Relaxed structures: Mn2Ga3

In Mn2Ga3, the spins of the Mn atoms were started parallel, alternating in sign from one plane of Mn to the next, or absent. The atoms, the lattice and the sizes of the moments relaxed in each state.

Mn2Ga3 (P-3m1), spins ferromagnetic, relaxed in PBEsol (GPAW):
{"group": "P-3m1", "cell": {"a": 4.108, "c": 4.938}, "sites": [["Ga", "1a", 0, 0, 0], ["Ga", "2d", "1/3", "2/3", 0.6202], ["Mn", "2d", "1/3", "2/3", 0.1144]]}

Mn2Ga3 (started in P-3m1), spins alternating (11-20) planes, relaxed in PBEsol (GPAW):
{"group": "C2/m", "cell": {"a": 7.115, "b": 4.139, "c": 4.943, "beta": 90.06}, "sites": [["Ga", "2a", 0, 0, 0], ["Ga", "4i", 0.1686, 0.5, 0.3853], ["Mn", "4i", 0.1649, 0.5, 0.8942]]}

Mn2Ga3 (P-3m1), no spin, relaxed in PBEsol (GPAW):
{"group": "P-3m1", "cell": {"a": 4.089, "c": 4.9}, "sites": [["Ga", "1a", 0, 0, 0], ["Ga", "2d", "1/3", "2/3", 0.6114], ["Mn", "2d", "1/3", "2/3", 0.1018]]}
